Relaxed structures: Li2ZrO3

Films of Li2ZrO3 with (010) faces were cut to different thicknesses. Each has the bulk's composition, and bare surfaces. The in-plane lattice was held at the bulk's, and all atoms relaxed.

Li2ZrO3 (C2/c), relaxed in PBE (VASP):
{"group": "C2/c", "cell": {"a": 5.446, "b": 9.077, "c": 5.451, "beta": 112.64}, "sites": [["Li", "4e", 0, 0.2597, 0.25], ["Li", "4e", 0, 0.4246, 0.75], ["O", "4c", 0.25, 0.25, 0], ["O", "8f", 0.2296, 0.0755, 0.5155], ["Zr", "4e", 0, 0.0907, 0.75]]}

The (010) surface of Li2ZrO3 (C2/c), 4.5 Å film, relaxed in PBE (VASP):
12
Lattice="5.451 0 0 -2.096 5.0265 0 0 0 16.1701" pbc="T T F"
O -0.252 1.088 6.461
O 0.881 3.939 6.461
Li 3.04 2.513 6.604
Zr 1.363 0 6.741
Li 0.315 2.513 8.029
Li 4.088 0 8.141
O 2.202 1.257 8.085
O -1.572 3.77 8.085
Zr 3.04 2.513 9.429
Li 1.363 0 9.566
O 4.655 1.426 9.709
O 1.426 3.601 9.709

The (010) surface of Li2ZrO3 (C2/c), 9.1 Å film, relaxed in PBE (VASP):
24
Lattice="5.451 0 0 -2.096 5.0265 0 0 0 20.7084" pbc="T T F"
O -0.248 1.076 6.364
O 0.877 3.951 6.364
Li 3.04 2.513 6.605
Zr 1.363 0 6.751
Li 4.088 0 7.522
Li 0.315 2.513 7.502
O 2.266 1.33 7.933
O 3.814 3.697 7.933
Zr 3.04 2.513 9.564
Li 1.363 0 9.806
O 4.795 1.352 9.753
O 1.286 3.674 9.753
Li 4.088 0 10.903
O 2.069 1.352 10.956
O -1.44 3.674 10.956
Zr 0.315 2.513 11.145
O -0.459 1.33 12.776
O 1.089 3.697 12.776
Li 1.363 0 13.187
Li 3.04 2.513 13.206
Zr 4.088 0 13.957
Li 0.315 2.513 14.104
O 2.478 1.076 14.344
O 3.603 3.951 14.344

The (010) surface of Li2ZrO3 (C2/c), 13.6 Å film, relaxed in PBE (VASP):
36
Lattice="5.451 0 0 -2.096 5.0265 0 0 0 25.2468" pbc="T T F"
O -0.25 1.078 6.39
O 0.879 3.949 6.39
Li 3.04 2.513 6.62
Zr 1.363 0 6.757
Li 4.088 0 7.593
Li 0.315 2.513 7.578
O 2.261 1.32 7.959
O 3.819 3.706 7.959
Zr 3.04 2.513 9.55
O 4.786 1.375 9.705
O 1.294 3.652 9.705
Li 1.363 0 9.765
Li 4.088 0 11.007
O 2.083 1.339 11.012
O -1.453 3.688 11.012
Zr 0.315 2.513 11.163
Li 1.363 0 12.535
O -0.524 1.257 12.623
O 1.154 3.77 12.623
Li 3.04 2.513 12.712
Zr 4.088 0 14.084
O 2.32 1.175 14.235
Li 0.315 2.513 14.24
O 3.76 3.852 14.235
O -0.383 1.139 15.542
Li 3.04 2.513 15.481
O 1.013 3.888 15.542
Zr 1.363 0 15.697
O 2.142 1.193 17.287
O -1.512 3.833 17.287
Li 4.088 0 17.668
Li 0.315 2.513 17.654
Zr 3.04 2.513 18.49
Li 1.363 0 18.627
O 4.653 1.435 18.857
O 1.428 3.591 18.857
